Relaxed structures: CoSi2

In CoSi2, every Si atom was replaced by Ti, Cu or W. Each began in the structure of CoSi2, and the atoms and the lattice relaxed within its symmetry.

CoSi2 (Fm-3m), relaxed in PBEsol (VASP):
{"group": "Fm-3m", "cell": {"a": 5.313}, "sites": [["Co", "4a", 0, 0, 0], ["Si", "8c", 0.25, 0.25, 0.25]]}

CoSi2 (Fm-3m), relaxed in r2SCAN (GPAW):
{"group": "Fm-3m", "cell": {"a": 5.332}, "sites": [["Co", "4a", 0, 0, 0], ["Si", "8c", 0.25, 0.25, 0.25]]}

CoTi2 (Fm-3m), relaxed in PBEsol (VASP):
{"group": "Fm-3m", "cell": {"a": 5.716}, "sites": [["Co", "4a", 0, 0, 0], ["Ti", "8c", 0.25, 0.25, 0.25]]}

CoTi2 (Fm-3m), relaxed in PBE (Quantum ESPRESSO):
{"group": "Fm-3m", "cell": {"a": 5.797}, "sites": [["Co", "4a", 0, 0, 0], ["Ti", "8c", 0.25, 0.25, 0.25]]}

CoTi2 (Fm-3m), relaxed in r2SCAN (GPAW):
{"group": "Fm-3m", "cell": {"a": 5.768}, "sites": [["Co", "4a", 0, 0, 0], ["Ti", "8c", 0.25, 0.25, 0.25]]}

CoTi2 (Fm-3m), relaxed in LDA (SIESTA):
{"group": "Fm-3m", "cell": {"a": 5.651}, "sites": [["Co", "4a", 0, 0, 0], ["Ti", "8c", 0.25, 0.25, 0.25]]}

CoCu2 (Fm-3m), spin-polarized, relaxed in PBEsol (VASP):
{"group": "Fm-3m", "cell": {"a": 5.421}, "sites": [["Co", "4a", 0, 0, 0], ["Cu", "8c", 0.25, 0.25, 0.25]]}

CoCu2 (Fm-3m), spin-polarized, relaxed in PBE (Quantum ESPRESSO):
{"group": "Fm-3m", "cell": {"a": 5.519}, "sites": [["Co", "4a", 0, 0, 0], ["Cu", "8c", 0.25, 0.25, 0.25]]}

CoCu2 (Fm-3m), spin-polarized, relaxed in r2SCAN (GPAW):
{"group": "Fm-3m", "cell": {"a": 5.529}, "sites": [["Co", "4a", 0, 0, 0], ["Cu", "8c", 0.25, 0.25, 0.25]]}

CoCu2 (Fm-3m), spin-polarized, relaxed in LDA (SIESTA):
{"group": "Fm-3m", "cell": {"a": 5.333}, "sites": [["Co", "4a", 0, 0, 0], ["Cu", "8c", 0.25, 0.25, 0.25]]}
